Orthorhombic TaNbCo2P2 from first principles

This crystal was derived from TaCoP (Pnma) by replacing 50% of the Ta by Nb in an ordered pattern.

How was it computed?
r2SCAN: meta-GGA DFT (VASP), gave the structure
PBEsol: plane-wave DFT (VASP), relaxed for itself
SevenNet-l3i5: machine-learned potential, relaxed for itself
SOGGA11: plane-wave DFT (VASP), relaxed for itself

Computing times, on virtual CPUs of a shared Intel Xeon server
Method | k-points | One run
r2SCAN (VASP) | 6×9×5 | not given
r2SCAN (GPAW) | 6×9×5 | 7.9 min on 8 CPUs
PBEsol (VASP) | 6×9×5 | not given
SOGGA11 (VASP) | 6×9×5 | not given
SevenNet-l3i5 | n/a | under 1 s on 1 CPU
PBEsol+DMFT (w2dynamics) | 10×6×6 | not given
One run is the wall time to compute the 12-atom cell from scratch, at fixed geometry with those k-points, plus any analysis of its bands, orbitals and charges, which differs between methods. DMFT's k-points and times are for primitive cells, which can have fewer atoms, and one run covers its bands and all the iterations of its loop.

The properties listed below are for a state with no moment on Co. The formation energy's elemental references include orthorhombic P. SOGGA11 is a GGA of the Minnesota family, which keeps the gradient expansion to second order and was otherwise fitted to molecules. The density of states is a broadened average over interpolated bands, and can be 20% or more from the value at the Fermi level itself.

Where are the atoms?
data_TaNbCo2P2
_symmetry_space_group_name_H-M 'Pmn21'
_symmetry_Int_Tables_number 31
_cell_length_a 3.571
_cell_length_b 6.095
_cell_length_c 6.906
_cell_angle_alpha 90
_cell_angle_beta 90
_cell_angle_gamma 90
loop_
_atom_site_label
_atom_site_fract_x
_atom_site_fract_y
_atom_site_fract_z
P1 0 0.0294 0.1205
P2 0 0.5299 0.38
Co1 0 0.8966 0.4366
Co2 0 0.3971 0.0622
Nb1 0 0.775 0.8284
Ta1 0 0.2752 0.6724

What does the calculation predict?
Property | r2SCAN | PBEsol | SevenNet-l3i5 | SOGGA11
Formation energy (eV/atom) | −0.843 | −0.979 | −0.888 | −0.866
Volume per atom (Å³) | 12.53 | 12.38 | 12.83 | 13.15
Bulk modulus (GPa) | n/a | n/a | 239 | n/a
Density of states within 0.4 eV of E_F (states/eV per atom) | 0.66 | 0.69 | n/a | 0.73

It has no band gap in r2SCAN, and the states at the Fermi level are mainly Co d. Dynamical mean-field theory (PBEsol+DMFT in w2dynamics; U = 7.3 eV and J = 0.88 eV on Co d; U = 3 eV and J = 0.48 eV on Nb d; a static U of 2 eV on P p) describes the paramagnet at 600 K. Such results depend on U and J, and some true Mott insulators stay metals. The paramagnet is a Fermi liquid. It has a mass enhancement of 1.2 and no large unscreened d moment.

What is known of its stability?
At 0 K, SevenNet-l3i5 finds no imaginary vibration in a supercell of 24 atoms.